Crystal record: Y2AlInO6 (Cm)

Y2AlInO6 was derived from YInO3 (P63cm) by replacing 50% of the In by Al in an ordered pattern.

Our DFT code relaxed the cell in r2SCAN, with our DFT code's soft PAW datasets, plane waves to 500 eV, Gaussian smearing of 0.02 eV. That geometry also served for the hybrid HSE06 (our DFT code).

Computing times, on virtual CPUs of a shared Intel Xeon server
Method | k-points | One run
r2SCAN (our DFT code) | 4×4×2 | 3.2 min on 2 CPUs
r2SCAN+D3(BJ)-ATM (our DFT code) | 4×4×2 | 3.5 min on 1 CPU
HSE06 (our DFT code) | 2×2×1 | 2.6 min on 1 CPU
DD-r2SCANH (VASP) | 2×2×1 | not given
One run is the wall time to compute the 30-atom cell from scratch, at fixed geometry with those k-points, plus any analysis of its bands, orbitals and charges, which differs between methods. One run of DD-r2SCANH (VASP) leaves out the run for its permittivity.

Method | Band gap (eV) | Formation energy (eV/atom) | Volume per atom (Å³) | Mean static permittivity
r2SCAN | 3.30 | −3.212 | 12.77 | 12.2
HSE06 | 4.34 | n/a | n/a | n/a

In r2SCAN the gap is direct; the valence edge is mainly O p. The hybrid DD-r2SCANH in the program VASP disagrees on the band gap, giving 5.54 eV.

At 0 K, r2SCAN finds no imaginary vibration at the zone centre. Its r2SCAN energy of mixing from YInO3 and YAlO3 in the P63cm structure is −5 meV/atom.

Monoclinic, Cm (No. 8), with a = 6.090 Å, b = 10.556 Å, c = 11.919 Å, β = 90.9°
O 2a (0.032, 0, 0.7097), 2a (0.037, 0, 0.2147), 4b (0.482, 0.1509, 0.7566), 4b (0.483, 0.1842, 0.2524), 2a (0.299, 0, 0.8988), 4b (0.155, 0.1517, 0.3913), 4b (0.342, 0.3449, 0.9077), 2a (0.690, 0, 0.4029), 2a (0.366, 0, 0.5761), 4b (0.178, 0.1804, 0.0815), 4b (0.326, 0.3210, 0.5629), 2a (0.645, 0, 0.0675)
Y 2a (0.008, 0, 0.0133), 2a (0.014, 0, 0.5047), 4b (0.493, 0.1663, 0.9746), 4b (0.498, 0.1681, 0.4641)
Al 2a (0.333, 0, 0.7361), 4b (0.167, 0.1671, 0.2359)
In 4b (0.330, 0.3338, 0.7349), 2a (0.668, 0, 0.2350)